Relaxed structures: ThPt2Ge2

In ThPt2Ge2, every Pt atom was replaced by Cu, Ru or Pd. Each began in the structure of ThPt2Ge2, and the atoms and the lattice relaxed within its symmetry.

ThPt2Ge2 (I4/mmm), unstable to distortion according to a learned potential, relaxed in r2SCAN:
{"group": "I4/mmm", "cell": {"a": 4.416, "c": 9.852}, "sites": [["Ge", "4e", 0, 0, 0.3748], ["Pt", "4d", 0, 0.5, 0.25], ["Th", "2a", 0, 0, 0]]}

ThPt2Ge2 (I4/mmm), unstable to distortion according to a learned potential, relaxed in PBEsol:
{"group": "I4/mmm", "cell": {"a": 4.356, "c": 9.903}, "sites": [["Ge", "4e", 0, 0, 0.3766], ["Pt", "4d", 0, 0.5, 0.25], ["Th", "2a", 0, 0, 0]]}

ThCu2Ge2 (I4/mmm), relaxed in r2SCAN:
{"group": "I4/mmm", "cell": {"a": 4.185, "c": 10.017}, "sites": [["Cu", "4d", 0, 0.5, 0.25], ["Ge", "4e", 0, 0, 0.3755], ["Th", "2a", 0, 0, 0]]}

ThRu2Ge2 (I4/mmm), relaxed in r2SCAN:
{"group": "I4/mmm", "cell": {"a": 4.286, "c": 9.922}, "sites": [["Ge", "4e", 0, 0, 0.3685], ["Ru", "4d", 0, 0.5, 0.25], ["Th", "2a", 0, 0, 0]]}

ThRu2Ge2 (I4/mmm), relaxed in PBEsol:
{"group": "I4/mmm", "cell": {"a": 4.248, "c": 9.887}, "sites": [["Ge", "4e", 0, 0, 0.37], ["Ru", "4d", 0, 0.5, 0.25], ["Th", "2a", 0, 0, 0]]}

ThCu2Ge2 (I4/mmm), held on the lattice of ThPt2Ge2, relaxed in r2SCAN:
{"group": "I4/mmm", "cell": {"a": 4.417, "c": 9.85}, "sites": [["Cu", "4d", 0, 0.5, 0.25], ["Ge", "4e", 0, 0, 0.372], ["Th", "2a", 0, 0, 0]]}

ThCu2Ge2 (I4/mmm), held on the lattice of ThPt2Ge2, relaxed in PBEsol:
{"group": "I4/mmm", "cell": {"a": 4.356, "c": 9.904}, "sites": [["Cu", "4d", 0, 0.5, 0.25], ["Ge", "4e", 0, 0, 0.3723], ["Th", "2a", 0, 0, 0]]}
